Computed properties of MgZr2Zn (P4mm)

This crystal was built from MgSc2Zn (P4mm) by replacing Sc by Zr.

How was it computed?
r2SCAN: meta-GGA DFT, gave the structure
HSE06: hybrid DFT, relaxed for itself

Computing times, on virtual CPUs of a shared AMD EPYC server
Method | k-points | One run
r2SCAN | 12×12×5 | 36 s on 1 CPU
r2SCAN+SOC | 12×12×5 | 76 s on 1 CPU
HSE06 | 10×10×4 | 76 s on 2 CPUs
HSEsol+SOC | 10×10×4 | 2.4 min on 8 CPUs
One run is the wall time to compute the 4-atom cell from scratch, at fixed geometry with those k-points, plus any analysis of its bands, orbitals and charges, which differs between methods.

The plasma energy is the unscreened one, from the bands' slopes on the Fermi surface, which was sampled on a fine grid of its own, and not on the k-mesh. It is not the plasmon's energy, which is shifted by transitions between bands. Among metals that have been measured, Drude fits to optical data mostly come within 10% of such values for simple and noble metals. They are up to about 40% lower for transition metals and their compounds, and lower still for strongly correlated ones. The mean over directions is a root mean square, and can be far from the value in any one direction: here the values in the basal plane and along c differ by a factor of up to 1.8. The resistivity is only the part that phonons cause in a perfect, ordered crystal, by the Boltzmann equation with harmonic phonons and no thermal expansion. In tests, half of 74 compounds measured 1.1 to 2 times r2SCAN's value, or 1.2 to 2.1 times PBEsol's, in part from their defects. A quarter measured more, carbides often several times as much, and a few about a third less than was computed. The mean over directions is the inverse of the mean conductivity, and is near a polycrystal's value. HSE06 tends to make a metal's bands too wide and its moments too large, so a GGA is often nearer to measurement.

Where are the atoms?
The crystal is tetragonal, P4mm (No. 99), with a = 3.127 Å, c = 8.380 Å. Its sites are Mg 1a (0, 0, 0.568); Zr 1a (0, 0, 0.007), 1b (1/2, 1/2, 0.281); Zn 1b (1/2, 1/2, 0.776).

What does the calculation predict?
Formation energy (eV/atom): r2SCAN gives −0.125, HSE06 gives −0.113
Volume per atom (Å³): r2SCAN gives 20.48, HSE06 gives 20.83
Resistivity from phonons at 300 K (mean over directions), in μΩ cm: r2SCAN gives 50.9
Drude plasma energy (mean over directions), in eV: r2SCAN gives 3.80

It has no band gap in r2SCAN, and the states at the Fermi level are mainly Zr d. It has none in HSE06 or HSEsol+SOC either.

What is known of its stability?
At 0 K, r2SCAN finds no imaginary vibration in a supercell of 128 atoms.